Relaxed structures: HfZr2S3Te3

In HfZr2S3Te3, every Hf atom was replaced by Nb or Pt. Each began in the structure of HfZr2S3Te3, and the atoms and the lattice relaxed within its symmetry.

HfZr2S3Te3 (Cm), relaxed in rVV10 (our DFT code):
{"group": "Cm", "cell": {"a": 19.919, "b": 3.804, "c": 6.538, "beta": 95.24}, "sites": [["Hf", "2a", 0.0009, 0, 0.9906], ["S", "2a", 0.1004, 0, 0.7811], ["S", "2a", 0.2287, 0, 0.1965], ["S", "2a", 0.4418, 0, 0.79], ["Te", "2a", 0.0669, 0.5, 0.2916], ["Te", "2a", 0.2681, 0.5, 0.6887], ["Te", "2a", 0.3952, 0.5, 0.284], ["Zr", "2a", 0.1658, 0.5, 0.9907], ["Zr", "2a", 0.3322, 0, 0.9869]]}

HfZr2S3Te3 (Cm), relaxed in vdW-DF3-opt1 (Quantum ESPRESSO):
{"group": "Cm", "cell": {"a": 19.565, "b": 3.723, "c": 6.459, "beta": 94.43}, "sites": [["Hf", "2a", 0.0009, 0, 0.9903], ["S", "2a", 0.1014, 0, 0.778], ["S", "2a", 0.2281, 0, 0.2023], ["S", "2a", 0.4424, 0, 0.7857], ["Te", "2a", 0.0653, 0.5, 0.2912], ["Te", "2a", 0.2693, 0.5, 0.6891], ["Te", "2a", 0.3943, 0.5, 0.2846], ["Zr", "2a", 0.166, 0.5, 0.9916], ["Zr", "2a", 0.3323, 0, 0.9873]]}

HfZr2S3Te3 (Cm), relaxed in HSE06+D3(BJ) (our DFT code):
{"group": "Cm", "cell": {"a": 19.37, "b": 3.724, "c": 6.244, "beta": 94.42}, "sites": [["Hf", "2a", 0.4993, 0.5, 0.0099], ["S", "2a", 0.0576, 0.5, 0.2229], ["S", "2a", 0.2719, 0.5, 0.7921], ["S", "2a", 0.3974, 0.5, 0.2265], ["Te", "2a", 0.106, 0, 0.7105], ["Te", "2a", 0.231, 0, 0.3162], ["Te", "2a", 0.4353, 0, 0.7015], ["Zr", "2a", 0.1674, 0.5, 0.0139], ["Zr", "2a", 0.334, 0, 0.0064]]}

HfZr2S3Te3 (Cm), relaxed in LDA (SIESTA):
{"group": "Cm", "cell": {"a": 19.231, "b": 3.658, "c": 6.27, "beta": 94.35}, "sites": [["Hf", "2a", 0.0007, 0, 0.989], ["S", "2a", 0.1013, 0, 0.772], ["S", "2a", 0.2285, 0, 0.2095], ["S", "2a", 0.4426, 0, 0.7775], ["Te", "2a", 0.065, 0.5, 0.3006], ["Te", "2a", 0.2688, 0.5, 0.6788], ["Te", "2a", 0.3945, 0.5, 0.2938], ["Zr", "2a", 0.166, 0.5, 0.9928], ["Zr", "2a", 0.3325, 0, 0.9861]]}

NbZr2S3Te3 (Cm), relaxed in rVV10 (our DFT code):
{"group": "Cm", "cell": {"a": 19.402, "b": 3.718, "c": 6.555, "beta": 95.47}, "sites": [["Nb", "2a", 0.0011, 0, 0.9989], ["S", "2a", 0.097, 0, 0.7722], ["S", "2a", 0.2284, 0, 0.1982], ["S", "2a", 0.4444, 0, 0.789], ["Te", "2a", 0.0655, 0.5, 0.2954], ["Te", "2a", 0.2678, 0.5, 0.6837], ["Te", "2a", 0.3977, 0.5, 0.2901], ["Zr", "2a", 0.1637, 0.5, 0.9864], ["Zr", "2a", 0.3344, 0, 0.9861]]}

NbZr2S3Te3 (Cm), relaxed in vdW-DF3-opt1 (Quantum ESPRESSO):
{"group": "Cm", "cell": {"a": 19.008, "b": 3.638, "c": 6.452, "beta": 94.74}, "sites": [["Nb", "2a", 0.0013, 0, 0.9979], ["S", "2a", 0.0978, 0, 0.7671], ["S", "2a", 0.2278, 0, 0.2054], ["S", "2a", 0.4452, 0, 0.7832], ["Te", "2a", 0.0639, 0.5, 0.2964], ["Te", "2a", 0.2688, 0.5, 0.6836], ["Te", "2a", 0.3968, 0.5, 0.2917], ["Zr", "2a", 0.1638, 0.5, 0.9875], ["Zr", "2a", 0.3346, 0, 0.9872]]}

NbZr2S3Te3 (Cm), relaxed in HSE06+D3(BJ) (our DFT code):
{"group": "Cm", "cell": {"a": 18.77, "b": 3.598, "c": 6.233, "beta": 94.5}, "sites": [["Nb", "2a", 0.0011, 0, 0.9983], ["S", "2a", 0.0983, 0, 0.7609], ["S", "2a", 0.2277, 0, 0.2119], ["S", "2a", 0.4459, 0, 0.7744], ["Te", "2a", 0.063, 0.5, 0.3046], ["Te", "2a", 0.2685, 0.5, 0.6763], ["Te", "2a", 0.3968, 0.5, 0.2988], ["Zr", "2a", 0.1636, 0.5, 0.9892], ["Zr", "2a", 0.3352, 0, 0.9856]]}

NbZr2S3Te3 (Cm), relaxed in LDA (SIESTA):
{"group": "Cm", "cell": {"a": 18.722, "b": 3.586, "c": 6.269, "beta": 94.52}, "sites": [["Nb", "2a", 0.0014, 0, 0.9961], ["S", "2a", 0.0983, 0, 0.761], ["S", "2a", 0.2279, 0, 0.2115], ["S", "2a", 0.4455, 0, 0.7749], ["Te", "2a", 0.0637, 0.5, 0.3065], ["Te", "2a", 0.2683, 0.5, 0.6745], ["Te", "2a", 0.3963, 0.5, 0.3003], ["Zr", "2a", 0.1636, 0.5, 0.9892], ["Zr", "2a", 0.3349, 0, 0.986]]}

PtZr2S3Te3 (Cm), relaxed in rVV10 (our DFT code):
{"group": "Cm", "cell": {"a": 19.039, "b": 3.843, "c": 6.38, "beta": 96.11}, "sites": [["Pt", "2a", 0.4946, 0.5, 0.0196], ["S", "2a", 0.0927, 0, 0.7715], ["S", "2a", 0.2262, 0, 0.1881], ["S", "2a", 0.4466, 0, 0.7874], ["Te", "2a", 0.0577, 0.5, 0.276], ["Te", "2a", 0.2744, 0.5, 0.6825], ["Te", "2a", 0.3978, 0.5, 0.3159], ["Zr", "2a", 0.1655, 0.5, 0.965], ["Zr", "2a", 0.3445, 0, 0.994]]}

PtZr2S3Te3 (Cm), relaxed in vdW-DF3-opt1 (Quantum ESPRESSO):
{"group": "Cm", "cell": {"a": 18.561, "b": 3.776, "c": 6.29, "beta": 95.99}, "sites": [["Pt", "2a", 0.4918, 0.5, 0.0135], ["S", "2a", 0.0916, 0, 0.7705], ["S", "2a", 0.226, 0, 0.195], ["S", "2a", 0.4467, 0, 0.7795], ["Te", "2a", 0.0558, 0.5, 0.2696], ["Te", "2a", 0.2766, 0.5, 0.6836], ["Te", "2a", 0.3978, 0.5, 0.3236], ["Zr", "2a", 0.1671, 0.5, 0.9645], ["Zr", "2a", 0.3465, 0, 0.0001]]}

PtZr2S3Te3 (Cm), relaxed in HSE06+D3(BJ) (our DFT code):
{"group": "Cm", "cell": {"a": 18.158, "b": 3.743, "c": 6.097, "beta": 95.5}, "sites": [["Pt", "2a", 0.4968, 0.5, 0.0135], ["S", "2a", 0.0944, 0, 0.7481], ["S", "2a", 0.2238, 0, 0.1974], ["S", "2a", 0.4495, 0, 0.7791], ["Te", "2a", 0.0541, 0.5, 0.2865], ["Te", "2a", 0.2762, 0.5, 0.6811], ["Te", "2a", 0.399, 0.5, 0.3289], ["Zr", "2a", 0.1607, 0.5, 0.9677], ["Zr", "2a", 0.3454, 0, 0.9977]]}

PtZr2S3Te3 (Cm), relaxed in LDA (SIESTA):
{"group": "Cm", "cell": {"a": 18.01, "b": 3.682, "c": 6.166, "beta": 94.82}, "sites": [["Pt", "2a", 0.0005, 0, 0.0064], ["S", "2a", 0.097, 0, 0.7356], ["S", "2a", 0.2234, 0, 0.1889], ["S", "2a", 0.4517, 0, 0.7766], ["Te", "2a", 0.0542, 0.5, 0.3003], ["Te", "2a", 0.2762, 0.5, 0.6815], ["Te", "2a", 0.397, 0.5, 0.3366], ["Zr", "2a", 0.154, 0.5, 0.9742], ["Zr", "2a", 0.346, 0, 0.9999]]}
